Relaxed structures: Zr3Fe2Rh

The outermost plane of Fe on both faces of a (110) film of Zr3Fe2Rh was replaced by Co, Ni or Ru. The film has 24 atoms in its cell. They relaxed, at the in-plane lattice that an earlier step gave it.

A (110) film of Zr3Fe2Rh, about 9 Å thick ({110} on the underlying cubic axes), spin-polarized, relaxed in PBEsol:
24
Lattice="9.5339 0 0 0 4.4878 0 0 0 19.7317" pbc="T T F"
Zr 3.091 2.244 6.439
Zr 6.443 2.244 6.439
Zr 0 2.244 6.533
Rh 4.767 0 6.644
Fe 1.588 0 6.791
Fe 7.946 0 6.791
Zr 3.1 0 8.725
Zr 6.434 0 8.725
Fe 1.604 2.244 8.685
Rh 4.767 2.244 8.701
Fe 7.93 2.244 8.685
Zr 0 0 8.761
Fe 1.604 0 11.047
Rh 4.767 0 11.031
Fe 7.93 0 11.047
Zr 0 2.244 10.971
Zr 3.1 2.244 11.007
Zr 6.434 2.244 11.007
Fe 1.588 2.244 12.941
Fe 7.946 2.244 12.941
Rh 4.767 2.244 13.088
Zr 0 0 13.199
Zr 3.091 0 13.292
Zr 6.443 0 13.292

A (110) film of Zr3Fe2Rh, about 9 Å thick ({110} on the underlying cubic axes), spin-polarized, relaxed in r2SCAN (doubtful):
24
Lattice="9.5339 0 0 0 4.4878 0 0 0 19.7317" pbc="T T F"
Zr 3.146 2.244 6.305
Zr 6.388 2.244 6.305
Zr 0 2.244 6.365
Fe 1.561 0 6.538
Fe 7.973 0 6.538
Rh 4.767 0 6.589
Fe 1.62 2.244 8.623
Fe 7.914 2.244 8.623
Zr 0 0 8.738
Zr 3.126 0 8.708
Zr 6.408 0 8.708
Rh 4.767 2.244 8.681
Zr 0 2.244 10.994
Zr 3.126 2.244 11.024
Zr 6.408 2.244 11.024
Fe 1.62 0 11.109
Rh 4.767 0 11.051
Fe 7.914 0 11.109
Rh 4.767 2.244 13.143
Fe 1.561 2.244 13.194
Fe 7.973 2.244 13.194
Zr 0 0 13.367
Zr 3.146 0 13.427
Zr 6.388 0 13.427

A (110) film of Zr3Fe2Rh, about 9 Å thick ({110} on the underlying cubic axes), with Co for the outermost Fe, spin-polarized, relaxed in PBEsol:
24
Lattice="9.5339 0 0 0 4.4878 0 0 0 19.853" pbc="T T F"
Zr 3.109 2.244 6.476
Zr 6.424 2.244 6.476
Zr 0 2.244 6.581
Rh 4.767 0 6.712
Co 1.585 0 6.853
Co 7.949 0 6.853
Fe 1.601 2.244 8.729
Rh 4.767 2.244 8.747
Fe 7.932 2.244 8.729
Zr 0 0 8.825
Zr 3.109 0 8.792
Zr 6.425 0 8.792
Zr 0 2.244 11.028
Fe 1.601 0 11.124
Rh 4.767 0 11.105
Fe 7.932 0 11.124
Zr 3.109 2.244 11.061
Zr 6.425 2.244 11.061
Co 1.585 2.244 13
Co 7.949 2.244 13
Rh 4.767 2.244 13.141
Zr 0 0 13.272
Zr 3.109 0 13.377
Zr 6.424 0 13.377

A (110) film of Zr3Fe2Rh, about 9 Å thick ({110} on the underlying cubic axes), with Co for the outermost Fe, spin-polarized, relaxed in r2SCAN (doubtful):
24
Lattice="9.5339 0 0 0 4.4878 0 0 0 19.853" pbc="T T F"
Zr 3.131 2.244 6.391
Zr 6.402 2.244 6.391
Zr 0 2.244 6.479
Co 1.585 0 6.712
Rh 4.767 0 6.653
Co 7.949 0 6.712
Fe 1.621 2.244 8.678
Rh 4.767 2.244 8.737
Fe 7.913 2.244 8.678
Zr 0 0 8.794
Zr 3.12 0 8.771
Zr 6.414 0 8.771
Rh 4.767 0 11.116
Zr 0 2.244 11.059
Zr 3.12 2.244 11.082
Zr 6.414 2.244 11.082
Fe 1.621 0 11.175
Fe 7.913 0 11.175
Co 1.585 2.244 13.141
Co 7.949 2.244 13.141
Rh 4.767 2.244 13.2
Zr 0 0 13.374
Zr 3.131 0 13.462
Zr 6.402 0 13.462

A (110) film of Zr3Fe2Rh, about 9 Å thick ({110} on the underlying cubic axes), with Ni for the outermost Fe, spin-polarized, relaxed in PBEsol:
24
Lattice="9.5339 0 0 0 4.4878 0 0 0 19.853" pbc="T T F"
Zr 3.147 2.244 6.464
Zr 6.387 2.244 6.464
Zr 0 2.244 6.597
Rh 4.767 0 6.717
Ni 1.574 0 6.801
Ni 7.96 0 6.801
Fe 1.61 2.244 8.66
Fe 7.924 2.244 8.66
Zr 0 0 8.85
Zr 3.119 0 8.809
Zr 6.415 0 8.809
Rh 4.767 2.244 8.759
Zr 0 2.244 11.003
Zr 3.119 2.244 11.044
Zr 6.415 2.244 11.044
Rh 4.767 0 11.094
Fe 1.61 0 11.193
Fe 7.924 0 11.193
Ni 1.574 2.244 13.052
Rh 4.767 2.244 13.136
Ni 7.96 2.244 13.052
Zr 0 0 13.256
Zr 3.147 0 13.389
Zr 6.387 0 13.389

A (110) film of Zr3Fe2Rh, about 9 Å thick ({110} on the underlying cubic axes), with Ni for the outermost Fe, spin-polarized, relaxed in r2SCAN (doubtful):
24
Lattice="9.5339 0 0 0 4.4878 0 0 0 19.853" pbc="T T F"
Zr 3.142 2.244 6.368
Zr 6.391 2.244 6.368
Zr 0 2.244 6.451
Ni 1.591 0 6.73
Rh 4.767 0 6.667
Ni 7.943 0 6.73
Fe 1.615 2.244 8.571
Fe 7.919 2.244 8.571
Rh 4.767 2.244 8.711
Zr 0 0 8.807
Zr 3.121 0 8.784
Zr 6.413 0 8.784
Zr 0 2.244 11.046
Rh 4.767 0 11.142
Zr 3.121 2.244 11.069
Zr 6.413 2.244 11.069
Fe 1.615 0 11.282
Fe 7.919 0 11.282
Ni 1.591 2.244 13.123
Ni 7.943 2.244 13.123
Rh 4.767 2.244 13.185
Zr 0 0 13.402
Zr 3.142 0 13.485
Zr 6.391 0 13.485

A (110) film of Zr3Fe2Rh, about 9 Å thick ({110} on the underlying cubic axes), with Ru for the outermost Fe, relaxed in PBEsol:
24
Lattice="9.5339 0 0 0 4.4878 0 0 0 19.853" pbc="T T F"
Zr 3.126 2.244 6.433
Zr 6.408 2.244 6.433
Zr 0 2.244 6.513
Ru 1.598 0 6.713
Rh 4.767 0 6.683
Ru 7.936 0 6.713
Fe 1.606 2.244 8.75
Rh 4.767 2.244 8.739
Fe 7.928 2.244 8.75
Zr 0 0 8.832
Zr 3.117 0 8.793
Zr 6.417 0 8.793
Zr 0 2.244 11.021
Fe 1.606 0 11.103
Rh 4.767 0 11.114
Fe 7.928 0 11.103
Zr 3.117 2.244 11.06
Zr 6.417 2.244 11.06
Ru 1.598 2.244 13.14
Ru 7.936 2.244 13.14
Rh 4.767 2.244 13.17
Zr 0 0 13.34
Zr 3.126 0 13.42
Zr 6.408 0 13.42

A (110) film of Zr3Fe2Rh, about 9 Å thick ({110} on the underlying cubic axes), with Ru for the outermost Fe, relaxed in r2SCAN:
24
Lattice="9.5339 0 0 0 4.4878 0 0 0 19.853" pbc="T T F"
Zr 0 2.244 6.439
Zr 3.133 2.244 6.362
Zr 6.401 2.244 6.362
Rh 4.767 0 6.623
Ru 1.603 0 6.677
Ru 7.931 0 6.677
Rh 4.767 2.244 8.715
Zr 0 0 8.812
Zr 3.124 0 8.771
Zr 6.41 0 8.771
Fe 1.604 2.244 8.75
Fe 7.93 2.244 8.75
Zr 0 2.244 11.041
Fe 1.604 0 11.103
Rh 4.767 0 11.138
Fe 7.93 0 11.103
Zr 3.124 2.244 11.082
Zr 6.41 2.244 11.082
Ru 1.603 2.244 13.175
Rh 4.767 2.244 13.23
Ru 7.931 2.244 13.175
Zr 0 0 13.414
Zr 3.133 0 13.491
Zr 6.401 0 13.491
